Relaxed structures: AlCu

Films of AlCu with (11-20) faces were cut to different thicknesses. Each has the bulk's composition, and bare surfaces. The in-plane lattice was held at the bulk's, and all atoms relaxed.

The (11-20) surface of AlCu (P-6m2), 5.5 Å film, relaxed in PBEsol:
8
Lattice="4.0333 0 0 0 4.7662 0 0 0 17.1428" pbc="T T F"
Al 0 2.302 6.504
Cu 2.017 0.916 6.868
Cu 2.017 3.239 7.749
Al 0 4.665 7.796
Al 0 2.282 9.347
Cu 2.017 0.856 9.394
Cu 2.017 3.299 10.275
Al 0 4.685 10.638

The (11-20) surface of AlCu (P-6m2), 8.3 Å film, relaxed in PBEsol:
12
Lattice="4.0333 0 0 0 4.7662 0 0 0 19.9047" pbc="T T F"
Al 0 2.341 6.448
Cu 2.017 1.011 6.913
Al 0 4.696 7.766
Cu 2.017 3.274 7.901
Al 0 2.281 9.225
Cu 2.017 0.696 9.353
Cu 2.017 3.079 10.552
Al 0 4.665 10.679
Cu 2.017 0.891 12.003
Al 0 2.313 12.138
Cu 2.017 3.394 12.992
Al 0 4.724 13.456

The (11-20) surface of AlCu (P-6m2), 11.0 Å film, relaxed in PBEsol:
16
Lattice="4.0333 0 0 0 4.7662 0 0 0 22.6665" pbc="T T F"
Al 0 2.393 6.477
Cu 2.017 1.067 6.978
Al 0 4.729 7.761
Cu 2.017 3.325 7.923
Al 0 2.305 9.217
Cu 2.017 0.709 9.405
Al 0 4.646 10.642
Cu 2.017 3.068 10.659
Cu 2.017 0.685 12.008
Al 0 2.263 12.025
Cu 2.017 3.093 13.261
Al 0 4.688 13.45
Cu 2.017 0.942 14.744
Al 0 2.346 14.906
Cu 2.017 3.45 15.688
Al 0 0.01 16.19

The (11-20) surface of AlCu (P-6m2), 13.8 Å film, relaxed in PBEsol:
20
Lattice="4.0333 0 0 0 4.7662 0 0 0 25.4284" pbc="T T F"
Al 0 2.426 6.432
Cu 2.017 1.107 6.964
Al 0 4.762 7.747
Cu 2.017 3.361 7.9
Al 0 2.331 9.195
Cu 2.017 0.741 9.406
Al 0 4.669 10.626
Cu 2.017 3.089 10.681
Cu 2.017 0.668 12.048
Al 0 2.265 12.009
Cu 2.017 3.051 13.38
Al 0 4.648 13.42
Cu 2.017 0.706 14.747
Al 0 2.286 14.802
Cu 2.017 3.124 16.023
Al 0 4.714 16.234
Cu 2.017 0.978 17.529
Al 0 2.379 17.681
Cu 2.017 3.49 18.465
Al 0 0.043 18.996
